Relaxed structures: KReO4

One point defect at a time was put into KReO4: O vacancy; Re vacancy; H interstitial. The perfect cell has 24 atoms. Its lattice was held, and the atoms relaxed.

KReO4 (C2/c), relaxed in PBEsol (VASP):
{"group": "C2/c", "cell": {"a": 8.081, "b": 12.493, "c": 5.714, "beta": 135.0}, "sites": [["K", "4e", 0, 0.375, 0.25], ["O", "8f", 0.1263, 0.2048, 0.094], ["O", "8f", 0.2177, 0.0453, 0.8415], ["Re", "4e", 0, 0.1251, 0.75]]}

A neutral O vacancy in KReO4 (C2/c), 24-atom cell, relaxed in PBEsol (VASP):
23
Lattice="-2.8572 -2.8572 6.2465 2.8572 2.8572 6.2465 -5.7144 5.7144 0" pbc="T T T"
O -1.2 0.707 1.162
K -2.87 -0.019 3.165
O -0.706 1.668 4.118
O -4.984 4.118 4.097
O -3.571 1.597 5.245
O -2.164 4.101 5.234
O -1.972 -1.679 5.318
O -3.394 7.121 5.455
Re -2.876 2.859 6.237
Re 2.723 2.928 6.19
K -0.007 5.655 6.186
K 0.013 0.017 6.25
O -1.628 2.166 7.248
O -4.138 3.568 7.222
O -4.157 0.702 8.289
O -1.647 5.103 8.278
O -1.604 -0.694 8.367
O -4.181 6.421 8.448
Re -2.894 0.03 9.302
K -5.706 2.893 9.388
Re -2.869 5.726 9.366
O -2.212 1.323 10.257
O -3.485 4.411 10.34

A neutral H interstitial in KReO4 (C2/c), 24-atom cell, spin-polarized, relaxed in PBEsol (VASP):
25
Lattice="-2.8572 -2.8572 6.2465 2.8572 2.8572 6.2465 -5.7144 5.7144 0" pbc="T T T"
O -1.316 0.686 0.951
O -4.508 5.021 1.046
Re -5.698 2.945 3.109
Re -0.061 2.955 3.164
H -0.044 0.531 3.577
O -0.583 1.274 3.957
O -5.011 4.264 4.05
O -2.001 3.952 5.074
O -3.585 1.587 5.213
O -2.14 -1.614 5.261
O -3.528 7.285 5.256
K -5.699 0.02 6.245
Re -2.817 2.839 6.161
Re 2.838 2.855 6.248
K -0.079 -0.046 6.372
O -4.029 3.664 7.117
O -1.611 2.121 7.202
O -4.154 0.763 8.366
O -1.599 5.069 8.367
O -4.127 6.448 8.366
O -1.689 -0.782 8.457
K -0.093 2.832 9.347
K -5.631 2.939 9.323
O -2.08 1.262 10.413
O -3.514 4.564 10.389
